Relaxed structures: BaScB2O6

In BaScB2O6, one B atom in 8 was replaced by C, Si or Ge. All runs used one cell of 40 atoms, in which the atoms and the lattice relaxed.

BaScB2O6 (R-3), relaxed in r2SCAN+D3(BJ)-ATM:
{"group": "R-3", "cell": {"a": 5.179, "c": 16.748}, "sites": [["B", "6c", 0, 0, 0.2409], ["Ba", "3a", 0, 0, 0], ["O", "18f", 0.0307, 0.502, 0.9095], ["Sc", "3b", 0, 0, 0.5]]}

BaScB2O6 (R-3), relaxed in HSE06:
{"group": "R-3", "cell": {"a": 5.174, "c": 17.075}, "sites": [["B", "6c", 0, 0, 0.2398], ["Ba", "3a", 0, 0, 0], ["O", "18f", 0.0311, 0.5312, 0.9085], ["Sc", "3b", 0, 0, 0.5]]}

C substituting for B in BaScB2O6 (R-3), 1 in 8, relaxed in r2SCAN:
{"group": "R3", "cell": {"a": 10.348, "c": 16.831}, "sites": [["B", "3a", 0, 0, 0.7612], ["B", "9b", 0.0005, 0.5001, 0.7595], ["B", "9b", 0.1619, 0.334, 0.5739], ["Ba", "3a", 0, 0, 0.0004], ["Ba", "9b", 0.1701, 0.8266, 0.3358], ["C", "3a", 0, 0, 0.2384], ["O", "9b", 0.0153, 0.2444, 0.0953], ["O", "9b", 0.0155, 0.7455, 0.0894], ["O", "9b", 0.0671, 0.1516, 0.7587], ["O", "9b", 0.0774, 0.4011, 0.5785], ["O", "9b", 0.0888, 0.9067, 0.574], ["O", "9b", 0.102, 0.6863, 0.5752], ["O", "9b", 0.1383, 0.1006, 0.2396], ["O", "9b", 0.1828, 0.079, 0.4214], ["Sc", "3a", 0, 0, 0.497], ["Sc", "9b", 0.002, 0.5041, 0.4998]]}

C substituting for B in BaScB2O6 (R-3), 1 in 8, relaxed in PBEsol:
{"group": "R3", "cell": {"a": 10.297, "c": 16.754}, "sites": [["B", "3a", 0, 0, 0.7618], ["B", "9b", 0.0003, 0.4958, 0.7593], ["B", "9b", 0.1603, 0.3338, 0.574], ["Ba", "3a", 0, 0, 0.9996], ["Ba", "9b", 0.1716, 0.8228, 0.3358], ["C", "3a", 0, 0, 0.2379], ["O", "9b", 0.0111, 0.2351, 0.0939], ["O", "9b", 0.0199, 0.7404, 0.0903], ["O", "9b", 0.0689, 0.1529, 0.7588], ["O", "9b", 0.0711, 0.3971, 0.5773], ["O", "9b", 0.0857, 0.9049, 0.5746], ["O", "9b", 0.1064, 0.6869, 0.5767], ["O", "9b", 0.1362, 0.1091, 0.2389], ["O", "9b", 0.1827, 0.0654, 0.4216], ["Sc", "3a", 0, 0, 0.4962], ["Sc", "9b", 0.0003, 0.5062, 0.5001]]}

C substituting for B in BaScB2O6 (R-3), 1 in 8, relaxed in r2SCAN+D3(BJ)-ATM:
{"group": "R3", "cell": {"a": 10.331, "c": 16.736}, "sites": [["B", "3a", 0, 0, 0.7606], ["B", "9b", 0.0003, 0.5008, 0.7591], ["B", "9b", 0.1624, 0.3341, 0.5744], ["Ba", "3a", 0, 0, 0.0007], ["Ba", "9b", 0.1696, 0.8279, 0.3354], ["C", "3a", 0, 0, 0.2389], ["O", "9b", 0.0145, 0.7469, 0.089], ["O", "9b", 0.016, 0.2467, 0.0954], ["O", "9b", 0.0676, 0.1518, 0.7581], ["O", "9b", 0.0791, 0.4027, 0.5794], ["O", "9b", 0.0896, 0.9075, 0.5739], ["O", "9b", 0.1003, 0.6857, 0.5757], ["O", "9b", 0.1395, 0.0977, 0.2402], ["O", "9b", 0.1824, 0.0816, 0.4204], ["Sc", "3a", 0, 0, 0.4968], ["Sc", "9b", 0.0022, 0.5037, 0.5]]}

C substituting for B in BaScB2O6 (R-3), 1 in 8, relaxed in HSE06:
{"group": "R3", "cell": {"a": 10.313, "c": 17.078}, "sites": [["B", "3a", 0, 0, 0.7627], ["B", "9b", 0.001, 0.4993, 0.7603], ["B", "9b", 0.1604, 0.334, 0.5731], ["Ba", "3a", 0, 0, 0.9997], ["Ba", "9b", 0.1707, 0.8246, 0.3368], ["C", "3a", 0, 0, 0.2368], ["O", "9b", 0.0143, 0.2418, 0.0951], ["O", "9b", 0.0167, 0.7439, 0.0895], ["O", "9b", 0.0666, 0.1519, 0.7599], ["O", "9b", 0.073, 0.398, 0.5772], ["O", "9b", 0.0881, 0.9063, 0.574], ["O", "9b", 0.1052, 0.6879, 0.5741], ["O", "9b", 0.1356, 0.1071, 0.2378], ["O", "9b", 0.1832, 0.076, 0.4235], ["Sc", "3a", 0, 0, 0.4976], ["Sc", "9b", 0.0011, 0.5047, 0.4998]]}

Si substituting for B in BaScB2O6 (R-3), 1 in 8, relaxed in r2SCAN:
{"group": "R3", "cell": {"a": 10.413, "c": 16.913}, "sites": [["B", "3a", 0, 0, 0.7628], ["B", "9b", 0.0019, 0.4976, 0.7602], ["B", "9b", 0.153, 0.3343, 0.5715], ["Ba", "3a", 0, 0, 0.9974], ["Ba", "9b", 0.1755, 0.8174, 0.3385], ["O", "9b", 0.0134, 0.2351, 0.0977], ["O", "9b", 0.0199, 0.7424, 0.0876], ["O", "9b", 0.0615, 0.3925, 0.5777], ["O", "9b", 0.0665, 0.1509, 0.7593], ["O", "9b", 0.0895, 0.9059, 0.5731], ["O", "9b", 0.1232, 0.6975, 0.5698], ["O", "9b", 0.1581, 0.1394, 0.2418], ["O", "9b", 0.1854, 0.0695, 0.4236], ["Sc", "3a", 0, 0, 0.4968], ["Sc", "9b", 0.0035, 0.5107, 0.4998], ["Si", "3a", 0, 0, 0.2412]]}

Si substituting for B in BaScB2O6 (R-3), 1 in 8, relaxed in PBEsol:
{"group": "R3", "cell": {"a": 10.362, "c": 16.82}, "sites": [["B", "3a", 0, 0, 0.7627], ["B", "9b", 0.0015, 0.4952, 0.7601], ["B", "9b", 0.1528, 0.3345, 0.5715], ["Ba", "3a", 0, 0, 0.9979], ["Ba", "9b", 0.177, 0.816, 0.3379], ["O", "9b", 0.0113, 0.2289, 0.0971], ["O", "9b", 0.0223, 0.7384, 0.0883], ["O", "9b", 0.0572, 0.3892, 0.5768], ["O", "9b", 0.0674, 0.152, 0.7589], ["O", "9b", 0.0864, 0.9034, 0.5732], ["O", "9b", 0.1267, 0.697, 0.571], ["O", "9b", 0.1582, 0.1436, 0.2423], ["O", "9b", 0.1851, 0.0606, 0.4235], ["Sc", "3a", 0, 0, 0.496], ["Sc", "9b", 0.0029, 0.5119, 0.4999], ["Si", "3a", 0, 0, 0.2415]]}

Si substituting for B in BaScB2O6 (R-3), 1 in 8, relaxed in r2SCAN+D3(BJ)-ATM:
{"group": "R3", "cell": {"a": 10.398, "c": 16.803}, "sites": [["B", "3a", 0, 0, 0.7627], ["B", "9b", 0.0018, 0.4974, 0.7596], ["B", "9b", 0.1529, 0.3344, 0.5719], ["Ba", "3a", 0, 0, 0.9978], ["Ba", "9b", 0.1759, 0.8176, 0.3389], ["O", "9b", 0.0131, 0.2357, 0.0974], ["O", "9b", 0.0199, 0.7431, 0.0871], ["O", "9b", 0.0615, 0.3929, 0.5783], ["O", "9b", 0.067, 0.1511, 0.7592], ["O", "9b", 0.0899, 0.9063, 0.5731], ["O", "9b", 0.123, 0.6975, 0.5703], ["O", "9b", 0.1579, 0.14, 0.242], ["O", "9b", 0.1851, 0.0696, 0.4227], ["Sc", "3a", 0, 0, 0.4965], ["Sc", "9b", 0.0035, 0.5108, 0.4999], ["Si", "3a", 0, 0, 0.2419]]}

Si substituting for B in BaScB2O6 (R-3), 1 in 8, relaxed in HSE06:
{"group": "R3", "cell": {"a": 10.388, "c": 17.126}, "sites": [["B", "3a", 0, 0, 0.7628], ["B", "9b", 0.0024, 0.498, 0.7614], ["B", "9b", 0.1529, 0.3347, 0.5708], ["Ba", "3a", 0, 0, 0.9966], ["Ba", "9b", 0.1755, 0.8154, 0.3377], ["O", "9b", 0.0136, 0.2344, 0.0985], ["O", "9b", 0.0199, 0.7415, 0.0884], ["O", "9b", 0.0598, 0.391, 0.577], ["O", "9b", 0.0656, 0.151, 0.7592], ["O", "9b", 0.0892, 0.9054, 0.5725], ["O", "9b", 0.125, 0.6979, 0.5693], ["O", "9b", 0.1579, 0.14, 0.2409], ["O", "9b", 0.1858, 0.0699, 0.4254], ["Sc", "3a", 0, 0, 0.4977], ["Sc", "9b", 0.005, 0.5114, 0.5], ["Si", "3a", 0, 0, 0.2399]]}

Ge substituting for B in BaScB2O6 (R-3), 1 in 8, relaxed in r2SCAN:
{"group": "R3", "cell": {"a": 10.434, "c": 16.978}, "sites": [["B", "3a", 0, 0, 0.7625], ["B", "9b", 0.0027, 0.4985, 0.7609], ["B", "9b", 0.1517, 0.3346, 0.5707], ["Ba", "3a", 0, 0, 0.9973], ["Ba", "9b", 0.1779, 0.8175, 0.3399], ["Ge", "3a", 0, 0, 0.2401], ["O", "9b", 0.014, 0.2326, 0.0992], ["O", "9b", 0.0197, 0.7413, 0.0868], ["O", "9b", 0.0586, 0.3906, 0.5772], ["O", "9b", 0.0662, 0.1506, 0.7588], ["O", "9b", 0.089, 0.9046, 0.573], ["O", "9b", 0.1287, 0.6998, 0.5677], ["O", "9b", 0.1677, 0.1529, 0.2427], ["O", "9b", 0.1865, 0.069, 0.425], ["Sc", "3a", 0, 0, 0.4973], ["Sc", "9b", 0.0052, 0.5122, 0.499]]}

Ge substituting for B in BaScB2O6 (R-3), 1 in 8, relaxed in PBEsol:
{"group": "R3", "cell": {"a": 10.382, "c": 16.895}, "sites": [["B", "3a", 0, 0, 0.7622], ["B", "9b", 0.0025, 0.4969, 0.761], ["B", "9b", 0.1516, 0.3348, 0.5708], ["Ba", "3a", 0, 0, 0.9978], ["Ba", "9b", 0.179, 0.8163, 0.3393], ["Ge", "3a", 0, 0, 0.2391], ["O", "9b", 0.0124, 0.2269, 0.0991], ["O", "9b", 0.0213, 0.7373, 0.0872], ["O", "9b", 0.0549, 0.3879, 0.5766], ["O", "9b", 0.0668, 0.1517, 0.7582], ["O", "9b", 0.0863, 0.9024, 0.5732], ["O", "9b", 0.1318, 0.6991, 0.5689], ["O", "9b", 0.1681, 0.1565, 0.2428], ["O", "9b", 0.1864, 0.0617, 0.4253], ["Sc", "3a", 0, 0, 0.4967], ["Sc", "9b", 0.0048, 0.5132, 0.499]]}

Ge substituting for B in BaScB2O6 (R-3), 1 in 8, relaxed in r2SCAN+D3(BJ)-ATM:
{"group": "R3", "cell": {"a": 10.419, "c": 16.867}, "sites": [["B", "3a", 0, 0, 0.7625], ["B", "9b", 0.0025, 0.4984, 0.7602], ["B", "9b", 0.1515, 0.3347, 0.5711], ["Ba", "3a", 0, 0, 0.9977], ["Ba", "9b", 0.1782, 0.8178, 0.3406], ["Ge", "3a", 0, 0, 0.2412], ["O", "9b", 0.0138, 0.2336, 0.0987], ["O", "9b", 0.0196, 0.7421, 0.0861], ["O", "9b", 0.0587, 0.3911, 0.5778], ["O", "9b", 0.0668, 0.1507, 0.7588], ["O", "9b", 0.0895, 0.905, 0.5731], ["O", "9b", 0.1285, 0.6998, 0.5681], ["O", "9b", 0.1675, 0.1535, 0.2429], ["O", "9b", 0.1861, 0.0694, 0.4241], ["Sc", "3a", 0, 0, 0.4969], ["Sc", "9b", 0.0049, 0.5122, 0.4989]]}

Ge substituting for B in BaScB2O6 (R-3), 1 in 8, relaxed in HSE06:
{"group": "R3", "cell": {"a": 10.41, "c": 17.184}, "sites": [["B", "3a", 0, 0, 0.7624], ["B", "9b", 0.0032, 0.4989, 0.7623], ["B", "9b", 0.1513, 0.3351, 0.57], ["Ba", "3a", 0, 0, 0.9967], ["Ba", "9b", 0.1771, 0.8147, 0.3386], ["Ge", "3a", 0, 0, 0.2383], ["O", "9b", 0.0143, 0.2309, 0.1006], ["O", "9b", 0.0199, 0.7398, 0.0877], ["O", "9b", 0.057, 0.3894, 0.5766], ["O", "9b", 0.065, 0.1507, 0.7586], ["O", "9b", 0.0893, 0.9046, 0.5721], ["O", "9b", 0.1303, 0.7003, 0.5675], ["O", "9b", 0.1676, 0.1531, 0.2418], ["O", "9b", 0.1872, 0.0687, 0.4267], ["Sc", "3a", 0, 0, 0.4976], ["Sc", "9b", 0.0067, 0.5132, 0.4992]]}
